Relaxed structures: La2CuO4

In La2CuO4, one Cu atom in 4 was replaced by Li, Cr or Ag. All runs used one cell of 28 atoms, in which the atoms and the lattice relaxed.

Li substituting for Cu in La2CuO4 (Cmce), 1 in 4, relaxed in PBE:
28
Lattice="2.6625 -6.5593 -0.0233 5.3298 0.0217 5.5 -5.3287 0.0183 5.4989" pbc="T T T"
Li 0 0 0
O 1.299 -6.43 1.389
O 2.644 -2.462 2.391
La -0.001 -1.799 2.64
Cu -2.664 0.009 2.749
Cu 2.665 0.011 2.75
La 2.659 -4.739 2.777
O -0.013 -4.077 3.07
O -1.342 -0.113 4.113
O 1.346 -0.132 4.115
O 3.966 -0.126 4.085
O -2.679 -4.164 5.214
O 2.686 -4.143 5.179
La -0.039 -4.703 5.408
La 5.361 -4.714 5.41
Cu 0.001 0.02 5.499
La -2.697 -1.806 5.566
La 2.703 -1.817 5.568
O -0.023 -2.377 5.796
O 5.342 -2.355 5.762
O -1.303 -6.393 6.89
O 1.318 -6.387 6.861
O 4.006 -6.406 6.863
O 2.677 -2.442 7.906
La 0.005 -1.78 8.199
La 2.664 -4.72 8.336
O 0.019 -4.057 8.585
O 1.365 -0.09 9.586

Ag substituting for Cu in La2CuO4 (Cmce), 1 in 4, relaxed in PBE:
28
Lattice="2.7886 -6.4893 -0.0366 5.5752 0.0293 5.7635 -5.575 0.0314 5.7633" pbc="T T T"
O 1.438 -6.234 1.56
O 2.395 -2.524 2.291
La 0.15 -1.805 2.785
Cu -2.676 0.013 2.896
La 2.946 -4.672 3.001
O -0.384 -3.941 3.455
O -3.956 -0.304 4.255
O -1.273 -0.143 4.285
O 1.523 -0.164 4.351
O 2.484 -3.991 5.249
O -3.169 -3.938 5.172
La 0.196 -4.65 5.636
La 5.688 -4.625 5.623
Ag -2.672 -6.457 5.731
Cu 0.111 0.023 5.765
La -2.6 -1.804 5.86
La 2.911 -1.784 5.871
O -0.284 -2.442 6.22
O 5.176 -2.487 6.347
O 4.311 -6.261 7.145
O 1.513 -6.292 7.205
O -1.178 -6.13 7.251
O 2.416 -2.528 8.04
La 0.164 -1.752 8.49
Cu -2.677 0.045 8.637
La 2.941 -4.636 8.717
O -0.378 -3.868 9.205
O -1.342 -0.19 9.929
